Relaxed structures: Ge2Sb2Te5

One point defect at a time was put into Ge2Sb2Te5: Sb vacancy (site 1 of 2); Te vacancy (site 4 of 5); Ge interstitial. The perfect cell has 36 atoms. Its lattice was held, and the atoms relaxed.

A neutral Sb vacancy (site 1 of 2) in Ge2Sb2Te5 (Cm), 36-atom cell, relaxed in PBE (GPAW):
35
Lattice="6.8539 6.1044 6.7605 6.8539 -6.1044 6.7605 6.9565 -6.1044 -6.8787" pbc="T T T"
Sb 8.211 -3.1 -2.984
Te 8.615 -6.104 -2.723
Te 11.145 -9.46 -1.327
Te 11.145 -2.748 -1.327
Te 6.964 -3.051 -0.067
Ge 13.561 -9.165 -0.006
Ge 13.561 -3.044 -0.006
Te 0.188 0 0.04
Te 9.7 0 1.215
Te 9.709 -6.104 1.268
Ge 9.319 -3.137 1.33
Ge 2.502 0 1.499
Te 12.424 -9.191 2.534
Te 12.424 -3.018 2.534
Te 5.584 0 2.48
Sb 12.446 -6.104 2.761
Sb 5.413 -3.071 2.948
Sb 15.064 -3.004 3.777
Sb 8.27 0 3.752
Sb 8.493 -6.104 4.019
Te 15.23 -6.104 4.003
Te 8.32 -3.043 4.008
Te 8.32 3.043 4.008
Te 11.117 -6.104 5.372
Te 11.011 0 5.388
Ge 13.477 0 6.641
Ge 14.02 -6.104 6.678
Te 13.818 -3.054 6.694
Te 6.983 0 6.696
Ge 9.585 0 7.744
Te 9.653 -3.07 8.105
Ge 16.173 -2.968 8.091
Te 9.653 3.07 8.105
Te 12.43 0 9.251
Sb 12.267 -3.033 9.709

A neutral Te vacancy (site 4 of 5) in Ge2Sb2Te5 (Cm), 36-atom cell, relaxed in PBE (GPAW):
35
Lattice="6.8539 6.1044 6.7605 6.8539 -6.1044 6.7605 6.9565 -6.1044 -6.8787" pbc="T T T"
Sb 8.366 -3.033 -2.974
Te 8.281 -6.104 -2.87
Te 11.161 -9.258 -1.442
Te 11.161 -2.95 -1.442
Ge 13.662 -9.185 -0.161
Ge 13.662 -3.023 -0.161
Te 7.011 -3.082 -0.059
Ge 6.663 0 0.053
Te 9.69 -6.104 1.229
Ge 9.394 -3.25 1.269
Ge 2.512 0 1.362
Te 12.527 -9.142 2.427
Te 12.527 -3.067 2.427
Te 5.534 0 2.63
Sb 5.485 -3.054 2.813
Sb 12.395 -6.104 2.896
Sb 12.414 0 2.924
Sb 15.22 -3.072 3.786
Te 15.268 -6.104 3.906
Sb 8.214 -6.104 3.976
Te 8.371 -3.071 3.95
Te 8.371 3.071 3.95
Sb 8.192 0 4.073
Te 11.129 -6.104 5.474
Te 11.131 0 5.457
Te 6.969 -6.104 6.743
Te 13.864 -3.022 6.702
Te 6.98 0 6.7
Ge 13.574 0 6.855
Ge 16.248 -2.855 8.03
Te 9.666 -3.053 8.07
Te 9.666 3.053 8.07
Ge 9.402 0 8.159
Te 12.399 0 9.39
Sb 12.339 -3.051 9.574

A neutral Ge interstitial in Ge2Sb2Te5 (Cm), 36-atom cell, relaxed in PBE (GPAW):
37
Lattice="6.8539 6.1044 6.7605 6.8539 -6.1044 6.7605 6.9565 -6.1044 -6.8787" pbc="T T T"
Sb 8.391 -3.059 -2.968
Te 8.41 -6.104 -2.811
Te 11.194 -9.193 -1.44
Te 11.194 -3.016 -1.44
Ge 13.725 -9.179 -0.052
Te 7.03 -3.057 -0.05
Ge 13.725 -3.03 -0.052
Ge 6.71 0 0.018
Te 9.714 0 1.194
Te 9.672 -6.104 1.255
Ge 9.424 -3.045 1.325
Ge 2.51 0 1.464
Te 12.515 -9.153 2.497
Te 12.515 -3.055 2.497
Te 5.537 0 2.578
Sb 12.179 -6.104 2.783
Sb 5.541 -3.051 2.763
Sb 12.361 0 2.767
Sb 15.245 -3.045 3.792
Sb 8.296 -6.104 3.942
Te 15.324 -6.104 3.899
Te 8.339 -3.046 3.978
Te 8.339 3.046 3.978
Sb 8.2 0 4.09
Te 11.068 -6.104 5.402
Ge 17.868 -6.104 5.369
Te 11.081 0 5.368
Te 13.884 -3.048 6.71
Ge 13.512 0 6.728
Te 6.926 -6.104 6.753
Te 6.966 0 6.765
Te 9.635 -3.063 8.046
Te 9.635 3.063 8.046
Ge 16.277 -3.059 8.086
Ge 9.422 0 8.134
Te 12.416 0 9.36
Sb 12.395 -3.054 9.523
